Relaxed structures: NaTl2AlF6

In NaTl2AlF6, every Na atom was replaced by Li, K or Ag. Each began in the structure of NaTl2AlF6, and the atoms and the lattice relaxed within its symmetry.

NaTl2AlF6 (Fm-3m), relaxed in WC (GPAW):
{"group": "Fm-3m", "cell": {"a": 8.309}, "sites": [["Al", "4b", 0, 0, 0.5], ["F", "24e", 0, 0, 0.2789], ["Na", "4a", 0, 0, 0], ["Tl", "8c", 0.25, 0.25, 0.25]]}

NaTl2AlF6 (Fm-3m), relaxed in BLYP (SIESTA):
{"group": "Fm-3m", "cell": {"a": 8.584}, "sites": [["Al", "4b", 0, 0, 0.5], ["F", "24e", 0, 0, 0.2808], ["Na", "4a", 0, 0, 0], ["Tl", "8c", 0.25, 0.25, 0.25]]}

LiTl2AlF6 (Fm-3m), unstable to distortion according to a learned potential, relaxed in PBEsol (VASP):
{"group": "Fm-3m", "cell": {"a": 8.104}, "sites": [["Al", "4b", 0, 0, 0.5], ["F", "24e", 0, 0, 0.2726], ["Li", "4a", 0, 0, 0], ["Tl", "8c", 0.25, 0.25, 0.25]]}

LiTl2AlF6 (Fm-3m), unstable to distortion according to a learned potential, relaxed in r2SCAN (our DFT code):
{"group": "Fm-3m", "cell": {"a": 8.141}, "sites": [["Al", "4b", 0, 0, 0.5], ["F", "24e", 0, 0, 0.2745], ["Li", "4a", 0, 0, 0], ["Tl", "8c", 0.25, 0.25, 0.25]]}

LiTl2AlF6 (Fm-3m), unstable to distortion according to a learned potential, relaxed in WC (GPAW):
{"group": "Fm-3m", "cell": {"a": 8.115}, "sites": [["Al", "4b", 0, 0, 0.5], ["F", "24e", 0, 0, 0.2723], ["Li", "4a", 0, 0, 0], ["Tl", "8c", 0.25, 0.25, 0.25]]}

KTl2AlF6 (Fm-3m), relaxed in PBEsol (VASP):
{"group": "Fm-3m", "cell": {"a": 8.636}, "sites": [["Al", "4b", 0, 0, 0.5], ["F", "24e", 0, 0, 0.2891], ["K", "4a", 0, 0, 0], ["Tl", "8c", 0.25, 0.25, 0.25]]}

KTl2AlF6 (Fm-3m), relaxed in r2SCAN (our DFT code):
{"group": "Fm-3m", "cell": {"a": 8.656}, "sites": [["Al", "4b", 0, 0, 0.5], ["F", "24e", 0, 0, 0.2905], ["K", "4a", 0, 0, 0], ["Tl", "8c", 0.25, 0.25, 0.25]]}

KTl2AlF6 (Fm-3m), relaxed in WC (GPAW):
{"group": "Fm-3m", "cell": {"a": 8.64}, "sites": [["Al", "4b", 0, 0, 0.5], ["F", "24e", 0, 0, 0.2885], ["K", "4a", 0, 0, 0], ["Tl", "8c", 0.25, 0.25, 0.25]]}

KTl2AlF6 (Fm-3m), relaxed in BLYP (SIESTA):
{"group": "Fm-3m", "cell": {"a": 8.928}, "sites": [["Al", "4b", 0, 0, 0.5], ["F", "24e", 0, 0, 0.2902], ["K", "4a", 0, 0, 0], ["Tl", "8c", 0.25, 0.25, 0.25]]}

AgTl2AlF6 (Fm-3m), relaxed in HSE06 (our DFT code):
{"group": "Fm-3m", "cell": {"a": 8.597}, "sites": [["Ag", "4a", 0, 0, 0], ["Al", "4b", 0, 0, 0.5], ["F", "24e", 0, 0, 0.2883], ["Tl", "8c", 0.25, 0.25, 0.25]]}

AgTl2AlF6 (Fm-3m), relaxed in PBEsol (VASP):
{"group": "Fm-3m", "cell": {"a": 8.454}, "sites": [["Ag", "4a", 0, 0, 0], ["Al", "4b", 0, 0, 0.5], ["F", "24e", 0, 0, 0.2844], ["Tl", "8c", 0.25, 0.25, 0.25]]}

AgTl2AlF6 (Fm-3m), relaxed in r2SCAN (our DFT code):
{"group": "Fm-3m", "cell": {"a": 8.487}, "sites": [["Ag", "4a", 0, 0, 0], ["Al", "4b", 0, 0, 0.5], ["F", "24e", 0, 0, 0.2861], ["Tl", "8c", 0.25, 0.25, 0.25]]}

AgTl2AlF6 (Fm-3m), relaxed in WC (GPAW):
{"group": "Fm-3m", "cell": {"a": 8.464}, "sites": [["Ag", "4a", 0, 0, 0], ["Al", "4b", 0, 0, 0.5], ["F", "24e", 0, 0, 0.284], ["Tl", "8c", 0.25, 0.25, 0.25]]}
